Relaxed structures: Pb2CdSeTe2

Films of Pb2CdSeTe2 with (11-20) faces were cut to different thicknesses. Each has the bulk's composition, and bare surfaces. The in-plane lattice was held at the bulk's, and all atoms relaxed.

Pb2CdSeTe2 (P3m1), relaxed in HSE06:
{"group": "P3m1", "cell": {"a": 4.421, "c": 10.807}, "sites": [["Cd", "1b", "1/3", "2/3", 0.8447], ["Pb", "1a", 0, 0, 0.5074], ["Pb", "1c", "2/3", "1/3", 0.1448], ["Se", "1a", 0, 0, 0.9827], ["Te", "1b", "1/3", "2/3", 0.3275], ["Te", "1c", "2/3", "1/3", 0.693]]}

The (11-20) surface of Pb2CdSeTe2 (P3m1), 4.4 Å film, relaxed in HSE06:
12
Lattice="10.8075 0 0 0 7.6586 0 0 0 15.1868" pbc="T T F"
Te 3.494 6.862 6.274
Te 7.247 1.273 6.498
Se 0.054 3.386 6.576
Pb 5.337 3.905 6.715
Pb 9.144 6.248 6.652
Cd 1.743 1.301 7.461
Cd 1.743 5.13 7.726
Pb 5.337 0.076 8.471
Pb 9.144 2.419 8.535
Se 0.054 7.215 8.611
Te 7.247 5.103 8.688
Te 3.494 3.033 8.913

The (11-20) surface of Pb2CdSeTe2 (P3m1), 4.4 Å film, relaxed in PBEsol:
12
Lattice="10.6668 0 0 0 7.5746 0 0 0 15.1868" pbc="T T F"
Te 3.443 6.784 6.262
Te 7.152 1.257 6.46
Se 0.051 3.366 6.555
Pb 5.267 3.88 6.728
Pb 9.029 6.147 6.667
Cd 1.724 1.29 7.461
Cd 1.724 5.078 7.725
Pb 5.267 0.093 8.459
Pb 9.029 2.359 8.52
Se 0.051 7.153 8.631
Te 7.152 5.044 8.727
Te 3.443 2.996 8.925

The (11-20) surface of Pb2CdSeTe2 (P3m1), 4.4 Å film, relaxed in r2SCAN:
12
Lattice="10.8383 0 0 0 7.6652 0 0 0 15.1868" pbc="T T F"
Te 3.492 6.883 6.268
Te 7.269 1.275 6.512
Se 0.051 3.395 6.583
Pb 9.184 6.238 6.634
Pb 5.349 3.896 6.707
Cd 1.752 1.309 7.461
Cd 1.752 5.142 7.725
Pb 5.349 0.064 8.48
Pb 9.184 2.405 8.552
Se 0.051 7.228 8.603
Te 7.269 5.107 8.675
Te 3.492 3.05 8.919

The (11-20) surface of Pb2CdSeTe2 (P3m1), 6.6 Å film, relaxed in HSE06:
18
Lattice="10.8075 0 0 0 7.6586 0 0 0 17.3736" pbc="T T F"
Te 7.183 1.066 6.223
Pb 5.76 3.58 6.416
Te 2.984 6.762 6.45
Pb 9.102 6.444 6.574
Se 0.332 3.588 6.721
Cd 1.7 1.45 6.81
Pb 5.02 0.008 8.687
Pb 9.298 2.496 8.687
Te 3.868 2.928 8.687
Te 7.254 5.098 8.687
Cd 1.691 5.187 8.687
Se 10.612 7.428 8.687
Cd 1.7 1.45 10.564
Se 0.332 3.588 10.653
Pb 9.102 6.444 10.8
Te 2.984 6.762 10.924
Pb 5.76 3.58 10.958
Te 7.183 1.066 11.15

The (11-20) surface of Pb2CdSeTe2 (P3m1), 6.6 Å film, relaxed in PBEsol:
18
Lattice="10.6668 0 0 0 7.5746 0 0 0 17.3736" pbc="T T F"
Te 7.114 1.008 6.392
Pb 5.697 3.508 6.407
Te 2.894 6.732 6.418
Pb 9.175 6.154 6.589
Se 0.259 3.657 6.758
Cd 1.641 1.498 6.911
Pb 4.957 0.03 8.687
Pb 9.014 2.412 8.687
Te 3.744 2.926 8.687
Te 7.142 5.072 8.687
Cd 1.724 5.215 8.687
Se 10.524 7.4 8.687
Cd 1.641 1.498 10.462
Se 0.259 3.657 10.615
Pb 9.175 6.154 10.785
Te 7.114 1.008 10.982
Pb 5.697 3.508 10.967
Te 2.894 6.732 10.955

The (11-20) surface of Pb2CdSeTe2 (P3m1), 6.6 Å film, relaxed in r2SCAN:
18
Lattice="10.8383 0 0 0 7.6652 0 0 0 17.3736" pbc="T T F"
Te 7.207 1.076 6.227
Pb 5.771 3.594 6.415
Te 2.99 6.761 6.444
Pb 9.138 6.453 6.559
Se 0.333 3.586 6.716
Cd 1.699 1.441 6.839
Pb 5.035 0.001 8.687
Pb 9.322 2.502 8.687
Te 3.865 2.923 8.687
Te 7.29 5.109 8.687
Cd 1.689 5.187 8.687
Se 10.648 7.441 8.687
Cd 1.699 1.441 10.534
Se 0.333 3.586 10.658
Pb 9.138 6.453 10.814
Te 2.99 6.761 10.93
Pb 5.771 3.594 10.959
Te 7.207 1.076 11.147

The (11-20) surface of Pb2CdSeTe2 (P3m1), 8.7 Å film, relaxed in HSE06:
24
Lattice="10.8075 0 0 0 7.6586 0 0 0 19.5604" pbc="T T F"
Te 3.401 6.868 5.974
Te 7.299 1.305 6.164
Se 0.138 3.364 6.306
Pb 5.405 3.823 6.436
Pb 9.078 6.357 6.45
Cd 1.704 1.274 7.073
Cd 1.744 5.129 7.423
Pb 5.296 0.13 8.208
Pb 9.197 2.433 8.336
Se 0.025 7.241 8.417
Te 7.219 5.087 8.466
Te 3.529 2.94 8.6
Te 3.529 6.769 10.96
Te 7.219 1.258 11.095
Se 0.025 3.412 11.143
Pb 9.197 6.262 11.224
Pb 5.296 3.959 11.353
Cd 1.744 1.3 12.137
Cd 1.704 5.104 12.488
Pb 9.078 2.528 13.11
Pb 5.405 7.653 13.124
Se 0.138 7.194 13.254
Te 7.299 5.134 13.396
Te 3.401 3.039 13.586

The (11-20) surface of Pb2CdSeTe2 (P3m1), 8.7 Å film, relaxed in PBEsol:
24
Lattice="10.6668 0 0 0 7.5746 0 0 0 19.5604" pbc="T T F"
Te 3.328 6.775 6.048
Te 7.219 1.294 6.185
Se 0.143 3.389 6.399
Pb 5.3 3.765 6.543
Pb 8.999 6.256 6.57
Cd 1.675 1.269 7.144
Cd 1.75 5.084 7.607
Pb 5.251 0.131 8.241
Pb 9.077 2.394 8.41
Te 7.105 5.023 8.575
Se 0.044 7.194 8.561
Te 3.443 2.874 8.733
Te 3.443 6.661 10.828
Te 7.105 1.236 10.986
Se 0.044 3.406 11
Pb 9.077 6.182 11.15
Pb 5.251 3.918 11.32
Cd 1.75 1.297 11.953
Cd 1.675 5.057 12.417
Pb 8.999 2.468 12.99
Pb 5.3 7.552 13.017
Se 0.143 7.176 13.162
Te 7.219 5.081 13.376
Te 3.328 2.988 13.513

The (11-20) surface of Pb2CdSeTe2 (P3m1), 8.7 Å film, relaxed in r2SCAN:
24
Lattice="10.8383 0 0 0 7.6652 0 0 0 19.5604" pbc="T T F"
Te 3.367 6.877 5.998
Te 7.327 1.299 6.145
Se 0.15 3.392 6.361
Pb 5.417 3.796 6.441
Pb 9.141 6.361 6.476
Cd 1.702 1.283 7.118
Cd 1.76 5.142 7.52
Pb 5.315 0.122 8.198
Pb 9.215 2.432 8.359
Te 7.234 5.091 8.462
Se 0.026 7.261 8.484
Te 3.538 2.936 8.64
Te 3.538 6.769 10.92
Te 7.234 1.258 11.098
Se 0.026 3.428 11.076
Pb 9.215 6.265 11.201
Pb 5.315 3.954 11.363
Cd 1.76 1.309 12.04
Cd 1.702 5.115 12.443
Pb 9.141 2.529 13.084
Pb 5.417 7.629 13.12
Se 0.15 7.225 13.199
Te 7.327 5.132 13.415
Te 3.367 3.044 13.562

The (11-20) surface of Pb2CdSeTe2 (P3m1), 10.9 Å film, relaxed in HSE06:
30
Lattice="10.8075 0 0 0 7.6586 0 0 0 21.7472" pbc="T T F"
Te 7.198 1.117 6.107
Te 3.017 6.913 6.117
Pb 5.522 3.548 6.296
Pb 9.295 6.321 6.438
Se 0.311 3.717 6.816
Cd 1.639 1.468 6.971
Pb 5.262 0.035 8.219
Te 7.224 5.084 8.254
Cd 1.919 5.376 8.287
Pb 9.193 2.436 8.614
Se 10.642 7.464 8.6
Te 3.682 2.855 8.676
Te 7.084 0.991 10.874
Cd 1.889 1.396 10.874
Se 0.085 3.283 10.874
Pb 5.687 3.692 10.874
Pb 9.194 6.371 10.874
Te 2.964 6.476 10.874
Pb 9.193 2.436 13.133
Te 3.682 2.855 13.071
Se 10.642 7.464 13.147
Pb 5.262 0.035 13.528
Te 7.224 5.084 13.493
Cd 1.919 5.376 13.46
Cd 1.639 1.468 14.776
Se 0.311 3.717 14.931
Pb 9.295 6.321 15.31
Pb 5.522 3.548 15.452
Te 7.198 1.117 15.64
Te 3.017 6.913 15.63

The (11-20) surface of Pb2CdSeTe2 (P3m1), 10.9 Å film, relaxed in PBEsol:
30
Lattice="10.6668 0 0 0 7.5746 0 0 0 21.7472" pbc="T T F"
Te 7.122 1.11 6.225
Te 2.974 6.791 6.182
Pb 5.424 3.526 6.379
Pb 9.258 6.262 6.531
Se 0.289 3.683 6.836
Cd 1.611 1.43 7.04
Pb 5.151 0.033 8.333
Te 7.136 5.058 8.33
Cd 1.875 5.294 8.361
Pb 9.021 2.405 8.639
Te 3.574 2.82 8.735
Se 10.579 7.419 8.718
Te 7.016 0.958 10.874
Cd 1.796 1.392 10.874
Se 0.07 3.394 10.874
Pb 5.641 3.654 10.874
Pb 9.116 6.141 10.874
Te 3.003 6.42 10.874
Te 3.574 2.82 13.012
Se 10.579 7.419 13.029
Pb 9.021 2.405 13.108
Pb 5.151 0.033 13.415
Te 7.136 5.058 13.417
Cd 1.875 5.294 13.386
Cd 1.611 1.43 14.707
Se 0.289 3.683 14.911
Pb 9.258 6.262 15.217
Pb 5.424 3.526 15.369
Te 7.122 1.11 15.522
Te 2.974 6.791 15.565

The (11-20) surface of Pb2CdSeTe2 (P3m1), 10.9 Å film, relaxed in r2SCAN:
30
Lattice="10.8383 0 0 0 7.6652 0 0 0 21.7472" pbc="T T F"
Te 7.23 1.13 6.109
Te 3.01 6.907 6.123
Pb 5.523 3.554 6.285
Pb 9.348 6.335 6.44
Se 0.311 3.714 6.81
Cd 1.641 1.461 6.992
Pb 5.278 0.03 8.218
Te 7.25 5.09 8.239
Cd 1.913 5.368 8.311
Pb 9.218 2.444 8.614
Se 10.687 7.476 8.627
Te 3.686 2.852 8.68
Te 7.103 0.992 10.874
Cd 1.865 1.389 10.874
Se 0.097 3.321 10.874
Pb 5.702 3.704 10.874
Pb 9.205 6.363 10.874
Te 2.996 6.488 10.874
Pb 9.218 2.444 13.133
Te 3.686 2.852 13.067
Se 10.687 7.476 13.12
Cd 1.913 5.368 13.437
Pb 5.278 0.03 13.529
Te 7.25 5.09 13.508
Cd 1.641 1.461 14.755
Se 0.311 3.714 14.937
Pb 9.348 6.335 15.307
Pb 5.523 3.554 15.462
Te 7.23 1.13 15.638
Te 3.01 6.907 15.624
